Crystal record: Mo4GaCP2 (P-3m1)

Mo4GaCP2 was derived from Mo4BCP2 (P-3m1; itself made from V2CP by substitution) by replacing B by Ga.

How was it computed?
The geometry is from PBE (VASP, 520 eV cutoff) under symmetry constraints. Values from the machine-learned potential SevenNet-0 and r2SCAN (VASP) follow a separate relaxation.

Computing times, on virtual CPUs of a shared server
Method | k-points | One run
PBE (VASP) | 13×13×3 | 2.5 min on 1 CPU
r2SCAN (VASP) | 13×13×3 | 2 min on 4 CPUs
SevenNet-0 | n/a | under 1 s on 1 CPU
One run is the wall time to compute the 8-atom cell from scratch, at fixed geometry with those k-points, plus any analysis of its bands, orbitals and charges, which differs between methods.

The density of states is a broadened average over interpolated bands, and can be 20% or more from the value at the Fermi level itself. The formation energy's elemental references include diamond-cubic C and orthorhombic P.

Where are the atoms?
Trigonal, P-3m1 (No. 164), with a = 3.173 Å, c = 13.001 Å
Ga 1b (0, 0, 1/2)
C 1a (0, 0, 0)
P 2d (1/3, 2/3, 0.2228)
Mo 2d (2/3, 1/3, 0.3386), 2d (2/3, 1/3, 0.0863)

What does the calculation predict?
Property | PBE | SevenNet-0 | r2SCAN
Formation energy (eV/atom) | −0.253 | −0.362 | n/a
Volume per atom (Å³) | 14.17 | 14.19 | 14.05
Bulk modulus (GPa) | n/a | 239 | n/a
Density of states at E_F (states/eV per atom) | 0.67 | n/a | 0.58

It has no band gap in PBE, and the states at the Fermi level are mainly Mo d.

What is known of its stability?
At 0 K, SevenNet-0 finds no imaginary vibration in a supercell of 32 atoms.